Relaxed structures: MnSiCO

Biaxial strain was applied to MnSiCO in the (001) plane. Positive strain is tensile. Indices refer to the conventional cell of the ordered crystal (Cm). The atoms and the rest of the lattice relaxed, so that the only stress is the imposed one.

MnSiCO (Cm), -1.5% biaxial strain in the (001) plane, spin-polarized, relaxed in PBE (VASP):
{"group": "Cm", "cell": {"a": 5.266, "b": 3.097, "c": 5.419, "beta": 90.2}, "sites": [["C", "2a", 0.0054, 0, 0.0947], ["Mn", "2a", 0.4929, 0.5, 0.4786], ["O", "2a", 0.1652, 0.5, 0.6755], ["Si", "2a", 0.1698, 0.5, 0.0012]]}

MnSiCO (Cm), -0.75% biaxial strain in the (001) plane, spin-polarized, relaxed in PBE (VASP):
{"group": "Cm", "cell": {"a": 12.017, "b": 3.121, "c": 5.306, "beta": 116.0}, "sites": [["C", "2a", 0.0469, 0.5, 0.5417], ["C", "2a", 0.047, 0, 0.0417], ["Mn", "2a", 0.24, 0, 0.2469], ["Mn", "2a", 0.24, 0.5, 0.7467], ["O", "2a", 0.3373, 0.5, 0.1721], ["O", "2a", 0.3373, 0, 0.6722], ["Si", "2a", 0.0008, 0, 0.331], ["Si", "2a", 0.0008, 0.5, 0.8311]]}

MnSiCO (Cm), +0.75% biaxial strain in the (001) plane, spin-polarized, relaxed in PBE (VASP):
{"group": "Cm", "cell": {"a": 5.386, "b": 3.168, "c": 5.363, "beta": 90.2}, "sites": [["C", "2a", 0.0049, 0, 0.0923], ["Mn", "2a", 0.4938, 0.5, 0.4827], ["O", "2a", 0.1651, 0.5, 0.6729], ["Si", "2a", 0.1696, 0.5, 0.0021]]}

MnSiCO (Cm), +1.5% biaxial strain in the (001) plane, spin-polarized, relaxed in PBE (VASP):
{"group": "Cm", "cell": {"a": 5.426, "b": 3.192, "c": 5.344, "beta": 90.19}, "sites": [["C", "2a", 0.0046, 0, 0.0916], ["Mn", "2a", 0.4942, 0.5, 0.4841], ["O", "2a", 0.1651, 0.5, 0.672], ["Si", "2a", 0.1694, 0.5, 0.0023]]}

MnSiCO (Cm), +1.5% biaxial strain in the (001) plane, other dimensions held, spin-polarized, relaxed in PBE (VASP):
{"group": "Cm", "cell": {"a": 5.426, "b": 3.192, "c": 5.382, "beta": 90.21}, "sites": [["C", "2a", 0.0046, 0, 0.0919], ["Mn", "2a", 0.4941, 0.5, 0.4836], ["O", "2a", 0.1653, 0.5, 0.6728], ["Si", "2a", 0.1694, 0.5, 0.0017]]}
